Trigonal Mn4SiGe3 from first principles

The starting structure is that of MnGe (P2_13), with 1/4 of the Ge replaced by Si in one ordered arrangement.

How was it computed?
PBE: plane-wave DFT, gave the structure
PET-OMat-S: machine-learned potential, relaxed for itself

Computing times, on virtual CPUs of a shared Intel Xeon (Granite Rapids) server
Method | k-points | One run
PBE | 8×8×8 | 88 s on 8 CPUs
PET-OMat-S | n/a | under 1 s on 1 CPU
One run is the wall time to compute the 8-atom cell from scratch, at fixed geometry with those k-points, plus any analysis of its bands, orbitals and charges, which differs between methods.

The density of states is a broadened average over interpolated bands, and can be 20% or more from the value at the Fermi level itself. The formation energy's elemental references include antiferromagnetic fcc Mn. The spins were started parallel, and another order may lie lower.

Where are the atoms?
The crystal is trigonal, R3 (No. 146, hexagonal axes), with a = 6.685 Å, c = 8.090 Å. Its sites are Si 3a (0, 0, 0.342); Mn 3a (0, 0, 0.632), 9b (0.0196, 0.2591, 0.124); Ge 9b (0.6247, 0.0611, 0.218).

What does the calculation predict?
Formation energy (eV/atom): PBE gives −0.188, PET-OMat-S gives −0.207
Spin moment per atom (μB): PBE gives 0.96
Volume per atom (Å³): PBE gives 13.04, PET-OMat-S gives 13.17
Bulk modulus (GPa): PET-OMat-S gives 111
Density of states at E_F (states/eV per atom): PBE gives 0.60

It has no band gap in PBE, and the states at the Fermi level are mainly Mn d.

What is known of its stability?
At 0 K, PET-OMat-S finds no imaginary vibration in a supercell of 64 atoms.